Relaxed structures: SnS2

One point defect at a time was put into strained SnS2: Sn-on-S antisite; S-on-Sn antisite; S interstitial. The perfect cell has 27 atoms. Its lattice was held, and the atoms relaxed.

SnS2 (P-3m1), under +1% of biaxial strain in the (0001) plane, relaxed in PBE+D3(BJ) (Quantum ESPRESSO):
{"group": "P-3m1", "cell": {"a": 3.707, "c": 5.741}, "sites": [["S", "2d", "1/3", "2/3", 0.2557], ["Sn", "1a", 0, 0, 0]]}

A neutral Sn-on-S antisite in SnS2 (P-3m1), under +1% of biaxial strain in the (0001) plane, 27-atom cell, relaxed in PBE+D3(BJ) (Quantum ESPRESSO):
{"group": "R3m", "cell": {"a": 11.121, "c": 17.222}, "sites": [["S", "3a", 0, 0, 0.309], ["S", "3a", 0, 0, 0.6371], ["S", "9b", 0.2171, 0.4343, 0.4587], ["S", "9b", 0.2182, 0.1091, 0.1378], ["S", "9b", 0.2205, 0.441, 0.1361], ["S", "18c", 0.0036, 0.3347, 0.6403], ["Sn", "3a", 0, 0, 0.0313], ["Sn", "9b", 0.1057, 0.2115, 0.8805], ["Sn", "9b", 0.106, 0.553, 0.8944], ["Sn", "9b", 0.1103, 0.5551, 0.2194]]}

A neutral S-on-Sn antisite in SnS2 (P-3m1), under +1% of biaxial strain in the (0001) plane, 27-atom cell, relaxed in PBE+D3(BJ) (Quantum ESPRESSO):
27
Lattice="5.5603 -3.2103 5.7408 5.5603 3.2103 -5.7408 0 6.4205 5.7408" pbc="T T T"
S 5.545 1.062 -1.455
S 3.683 4.29 -1.458
S 7.408 4.29 -1.458
S 1.751 1.024 -1.42
S 9.339 1.024 -1.42
S 5.545 7.588 -1.424
Sn 3.665 0.005 0.018
Sn 7.426 0.005 0.018
S 11.106 0.014 0.02
Sn 5.545 3.215 -0.015
Sn 9.262 3.192 0.011
Sn 7.381 6.45 0.013
S 3.695 2.148 1.469
S 7.396 2.148 1.469
S 5.545 5.35 1.469
S 5.545 1.078 4.304
S 3.695 4.284 4.306
S 7.395 4.284 4.306
Sn 7.389 -0.018 5.752
Sn 5.545 3.215 5.789
Sn 9.269 3.24 5.754
S 5.545 -1.181 7.185
S 3.681 2.137 7.228
S 7.41 2.137 7.228
S 1.746 5.409 7.192
S 5.545 5.366 7.232
S 9.344 5.409 7.192

A neutral S interstitial in SnS2 (P-3m1), under +1% of biaxial strain in the (0001) plane, 27-atom cell, relaxed in PBE+D3(BJ) (Quantum ESPRESSO):
28
Lattice="5.5603 -3.2103 5.7408 5.5603 3.2103 -5.7408 0 6.4205 5.7408" pbc="T T T"
S 3.758 4.296 -1.495
S 1.866 1.053 -1.42
S 5.566 1.108 -1.439
S 9.305 1.056 -1.428
S 5.585 7.453 -1.448
S 7.418 4.276 -1.345
Sn 5.604 3.222 0.041
Sn 9.314 3.158 0.095
Sn 7.37 6.361 0.13
Sn 5.6 9.567 0.064
S 7.422 2.083 1.502
S 5.492 5.314 1.53
S 7.19 8.315 1.62
S 3.684 2.713 1.666
S 3.084 0.763 1.91
S 5.527 1.06 4.245
S 7.43 4.27 4.215
S 3.643 4.199 4.289
Sn 3.814 6.287 5.524
Sn 7.403 0.063 5.653
Sn 5.597 3.181 5.725
Sn 9.269 3.209 5.717
Sn 7.464 6.369 5.749
S 5.649 -1.089 7.219
S 3.757 2.112 7.24
S 7.4 2.173 7.177
S 5.643 5.259 7.151
S 9.257 5.319 7.225
